CsKMnH6 (F-43m)

The starting structure is that of CsRbMnF6 (F-43m), with F replaced by H and Rb replaced by K.

We optimised the atoms and lattice with plane-wave PBEsol in GPAW, keeping the symmetry. We then ran AM05 (VASP) on the result. For comparison we relaxed it with the machine-learned potential MACE-MPA-0.

Computing times, on virtual CPUs of a shared server
Method | k-points | One run
PBEsol (GPAW) | 5×5×5 | 45 s on 2 CPUs
AM05 (VASP) | 5×5×5 | not given
MACE-MPA-0 | n/a | under 1 s on 1 CPU
One run is the wall time to compute the 9-atom cell from scratch, at fixed geometry with those k-points, plus any analysis of its bands, orbitals and charges, which differs between methods.

The formation energy's elemental references include antiferromagnetic fcc Mn. Bulk CsKMnH6 was computed with parallel spins. At its relaxed geometry under PBEsol, the lower of two antiparallel starts ends within 15 meV per magnetic atom, so the true order is left open.

The crystal is cubic (F-43m). Its primitive cell in POSCAR format:
CsKMnH6
1.0
0 4.246 4.246
4.246 0 4.246
4.246 4.246 0
H K Mn Cs
6 1 1 1
Direct
0.8061 0.1939 0.8061
0.8061 0.8061 0.1939
0.8061 0.1939 0.1939
0.1939 0.8061 0.1939
0.1939 0.1939 0.8061
0.1939 0.8061 0.8061
0.75 0.75 0.75
0 0 0
0.25 0.25 0.25

Mn has 6 H at 1.65 Å.

Property | PBEsol | MACE-MPA-0 | AM05
Band gap (eV) | 2.35 | n/a | 2.22
Formation energy (eV/atom) | −0.106 | −0.162 | n/a
Spin moment per atom (μB) | 0.33 | n/a | 0.33
Volume per atom (Å³) | 17.01 | 17.73 | n/a
Bulk modulus (GPa) | 15 | n/a | n/a
Harmonic-mean electron mass (m_e) | 2.912 | n/a | 3.251
Shear modulus (GPa) | 6 | n/a | n/a
Highest TO phonon at Γ (cm⁻¹) | 1698 | 1672 | n/a

In PBEsol the conduction edge is mainly Mn d.

At 0 K, PBEsol finds no imaginary vibration at the zone centre, though PBEsol in the program VASP finds a vibration that is very soft or unstable.